Relaxed structures: HfTiSn3S5Se5

Biaxial strain was applied to HfTiSn3S5Se5 in the (0001) plane. Positive strain is tensile. Indices refer to the conventional cell of the ordered crystal (P3m1). The atoms and the rest of the lattice relaxed, so that the only stress is the imposed one.

HfTiSn3S5Se5 (P3m1), -0.75% biaxial strain in the (0001) plane, relaxed in PBE+D3(BJ) (VASP):
{"group": "P3m1", "cell": {"a": 3.655, "c": 29.522}, "sites": [["Hf", "1a", 0, 0, 0.0071], ["S", "1b", "1/3", "2/3", 0.0546], ["S", "1b", "1/3", "2/3", 0.4412], ["S", "1b", "1/3", "2/3", 0.8552], ["S", "1c", "2/3", "1/3", 0.151], ["S", "1c", "2/3", "1/3", 0.3529], ["Se", "1b", "1/3", "2/3", 0.2572], ["Se", "1b", "1/3", "2/3", 0.6485], ["Se", "1c", "2/3", "1/3", 0.5364], ["Se", "1c", "2/3", "1/3", 0.7488], ["Se", "1c", "2/3", "1/3", 0.9517], ["Sn", "1a", 0, 0, 0.2014], ["Sn", "1a", 0, 0, 0.5924], ["Sn", "1a", 0, 0, 0.8047], ["Ti", "1a", 0, 0, 0.397]]}

HfTiSn3S5Se5 (P3m1), -1.5% biaxial strain in the (0001) plane, relaxed in PBE+D3(BJ) (VASP):
{"group": "P3m1", "cell": {"a": 3.627, "c": 29.668}, "sites": [["Hf", "1a", 0, 0, 0.0071], ["S", "1b", "1/3", "2/3", 0.0548], ["S", "1b", "1/3", "2/3", 0.4414], ["S", "1b", "1/3", "2/3", 0.8553], ["S", "1c", "2/3", "1/3", 0.1508], ["S", "1c", "2/3", "1/3", 0.3526], ["Se", "1b", "1/3", "2/3", 0.2572], ["Se", "1b", "1/3", "2/3", 0.6486], ["Se", "1c", "2/3", "1/3", 0.5364], ["Se", "1c", "2/3", "1/3", 0.7488], ["Se", "1c", "2/3", "1/3", 0.9516], ["Sn", "1a", 0, 0, 0.2013], ["Sn", "1a", 0, 0, 0.5924], ["Sn", "1a", 0, 0, 0.8048], ["Ti", "1a", 0, 0, 0.3969]]}

HfTiSn3S5Se5 (P3m1), -2.25% biaxial strain in the (0001) plane, relaxed in PBE+D3(BJ) (VASP):
{"group": "P3m1", "cell": {"a": 3.6, "c": 29.804}, "sites": [["Hf", "1a", 0, 0, 0.0071], ["S", "1b", "1/3", "2/3", 0.055], ["S", "1b", "1/3", "2/3", 0.4416], ["S", "1b", "1/3", "2/3", 0.8555], ["S", "1c", "2/3", "1/3", 0.1507], ["S", "1c", "2/3", "1/3", 0.3523], ["Se", "1b", "1/3", "2/3", 0.2572], ["Se", "1b", "1/3", "2/3", 0.6487], ["Se", "1c", "2/3", "1/3", 0.5362], ["Se", "1c", "2/3", "1/3", 0.7489], ["Se", "1c", "2/3", "1/3", 0.9515], ["Sn", "1a", 0, 0, 0.2013], ["Sn", "1a", 0, 0, 0.5923], ["Sn", "1a", 0, 0, 0.8049], ["Ti", "1a", 0, 0, 0.3969]]}

HfTiSn3S5Se5 (P3m1), -2.25% biaxial strain in the (0001) plane, other dimensions held, relaxed in PBE+D3(BJ) (VASP):
{"group": "P3m1", "cell": {"a": 3.6, "c": 29.373}, "sites": [["Hf", "1a", 0, 0, 0.0071], ["S", "1b", "1/3", "2/3", 0.0556], ["S", "1b", "1/3", "2/3", 0.4421], ["S", "1b", "1/3", "2/3", 0.8562], ["S", "1c", "2/3", "1/3", 0.1499], ["S", "1c", "2/3", "1/3", 0.3517], ["Se", "1b", "1/3", "2/3", 0.2577], ["Se", "1b", "1/3", "2/3", 0.6496], ["Se", "1c", "2/3", "1/3", 0.5357], ["Se", "1c", "2/3", "1/3", 0.7482], ["Se", "1c", "2/3", "1/3", 0.9508], ["Sn", "1a", 0, 0, 0.2011], ["Sn", "1a", 0, 0, 0.5925], ["Sn", "1a", 0, 0, 0.805], ["Ti", "1a", 0, 0, 0.3968]]}
